Computed properties of Ta2TiW5 (Pmm2)

This crystal was built from Ta2NbW5 (Pmm2; itself made from W by substitution) by replacing Nb by Ti.

Structure relaxed by r2SCAN in a DFT program. Relaxed separately: the hybrid HSE06.

Computing times, on virtual CPUs of a shared AMD EPYC server
Method | k-points | One run
r2SCAN | 8×8×8 | 3.2 min on 1 CPU
r2SCAN+SOC | 8×8×8 | 3.7 min on 4 CPUs
HSE06 | 7×7×7 | 3 min on 8 CPUs
One run is the wall time to compute the 8-atom cell from scratch, at fixed geometry with those k-points, plus any analysis of its bands, orbitals and charges, which differs between methods.

The resistivity is only the part that phonons cause in a perfect, ordered crystal, by the Boltzmann equation with harmonic phonons and no thermal expansion. In tests, half of 74 compounds measured 1.1 to 2 times r2SCAN's value, or 1.2 to 2.1 times PBEsol's, in part from their defects. A quarter measured more, carbides often several times as much, and a few about a third less than was computed. Spin-orbit coupling is left out, and can matter with Ta or W: in tests with Ta, W, Re, Ir and Pt, leaving it out put the resistivity 4 to 36% low. With a mean free path under about 3 nm a real metal's resistivity begins to saturate. That is left out, and may be why PBEsol puts titanium's and vanadium's about 25% high. Vanadium's is 60% high in r2SCAN, which makes its coupling too strong. The mean over directions is the inverse of the mean conductivity, and is near a polycrystal's value. HSE06 tends to make a metal's bands too wide and its moments too large, so a GGA is often nearer to measurement.

Property | r2SCAN | HSE06
Formation energy (eV/atom) | 0.078 | 0.100
Volume per atom (Å³) | 16.66 | 16.59
Resistivity from phonons at 300 K (mean over directions), in μΩ cm | 66.6 | n/a

It has no band gap in r2SCAN, and the states at the Fermi level are mainly W d and Ta d. It has none in HSE06 either.

At 0 K, r2SCAN finds no imaginary vibration in a supercell of 64 atoms. In r2SCAN it is unstable against its elements.

{"space_group": "Pmm2 (No. 25)", "abc_angstrom": [5.111, 5.123, 5.089], "angles": [90, 90, 90], "sites": [["Ti", "1c", 0.5, 0, 0.2508], ["Ta", "1c", 0.5, 0, 0.745], ["Ta", "1a", 0, 0, 0.0044], ["W", "2f", 0.2513, 0.5, 0.9984], ["W", "2g", 0, 0.2516, 0.5031], ["W", "1d", 0.5, 0.5, 0.4968]]}